Relaxed structures: TiAlO3

Films of TiAlO3 with (11-20) faces were cut to different thicknesses. Each has the bulk's composition, and bare surfaces. The in-plane lattice was held at the bulk's, and all atoms relaxed.

The (11-20) surface of TiAlO3 (R3c), 5.0 Å film, spin-polarized, relaxed in PBEsol:
20
Lattice="7.2482 0 0 -0.4621 5.2659 0 0 0 17.4557" pbc="T T F"
O 5.16 2.513 6.702
O 0.321 4.722 6.753
O 2.858 0.805 7.019
Ti 2.231 4.153 7.028
Ti 5.894 4.001 7.378
Al 4.539 1.151 7.703
Al 1.096 0.944 7.802
O 1.383 2.728 8.079
O 3.988 4.51 8.089
O 6.46 0.802 8.223
O 6.229 3.435 9.232
O 1.614 0.095 9.377
O 4.219 1.877 9.367
Al 0.865 3.577 9.653
Al 4.308 3.784 9.752
Ti 6.125 1.368 10.078
Ti 2.462 1.52 10.427
O 2.627 3.438 10.436
O 0.552 2.089 10.703
O 4.929 5.146 10.753

The (11-20) surface of TiAlO3 (R3c), 7.4 Å film, spin-polarized, relaxed in PBEsol:
30
Lattice="7.2482 0 0 -0.4621 5.2659 0 0 0 19.9353" pbc="T T F"
O 5.098 2.59 6.619
O 0.302 4.585 6.746
O 2.845 0.79 6.923
Ti 5.845 4.044 7.35
Al 4.529 1.16 7.529
Ti 2.202 4.152 7.474
Al 1.072 0.915 7.641
O 6.503 0.88 8.101
O 4.01 4.562 8.27
O 1.486 2.56 8.417
O 1.303 5.186 9.072
O 4.198 1.933 9.178
O 6.255 3.506 9.289
Ti 6.08 1.544 9.891
Al 4.373 3.719 9.918
Ti 2.456 1.544 10.044
Al 0.749 3.719 10.018
O 2.631 3.506 10.647
O 0.574 1.933 10.757
O 4.927 5.186 10.863
O 5.11 2.56 11.518
O 0.386 4.562 11.665
O 2.879 0.88 11.834
Al 4.696 0.915 12.294
Al 0.905 1.16 12.406
Ti 5.826 4.152 12.461
Ti 2.221 4.044 12.585
O 6.469 0.79 13.012
O 3.927 4.585 13.189
O 1.474 2.59 13.317

The (11-20) surface of TiAlO3 (R3c), 9.9 Å film, spin-polarized, relaxed in PBEsol:
40
Lattice="7.2482 0 0 -0.4621 5.2659 0 0 0 22.4149" pbc="T T F"
O 5.102 2.582 6.613
O 0.296 4.59 6.742
O 2.848 0.79 6.945
Ti 5.841 4.039 7.342
Al 4.551 1.153 7.538
Ti 2.208 4.159 7.468
Al 1.055 0.91 7.65
O 6.498 0.881 8.125
O 4.02 4.558 8.278
O 1.462 2.558 8.432
O 1.294 5.172 9.071
O 4.213 1.927 9.176
O 6.242 3.503 9.29
Ti 6.061 1.518 9.946
Al 4.408 3.74 9.926
Ti 2.459 1.547 10.012
Al 0.727 3.676 9.963
O 2.653 3.491 10.601
O 0.577 1.898 10.804
O 4.888 5.234 10.942
O 5.119 2.601 11.473
O 0.346 4.531 11.611
O 2.884 0.858 11.814
Ti 2.228 4.18 12.403
Al 0.958 1.043 12.452
Al 4.639 1.107 12.489
Ti 5.83 4.151 12.469
O 6.473 0.87 13.125
O 3.982 4.559 13.238
O 1.525 2.539 13.344
O 1.231 5.191 13.983
O 4.251 1.925 14.137
O 6.267 3.514 14.29
Al 0.824 3.543 14.765
Ti 2.439 1.526 14.947
Al 4.32 3.786 14.876
Ti 6.072 1.406 15.073
O 2.617 3.423 15.47
O 0.527 1.957 15.673
O 4.871 5.215 15.802
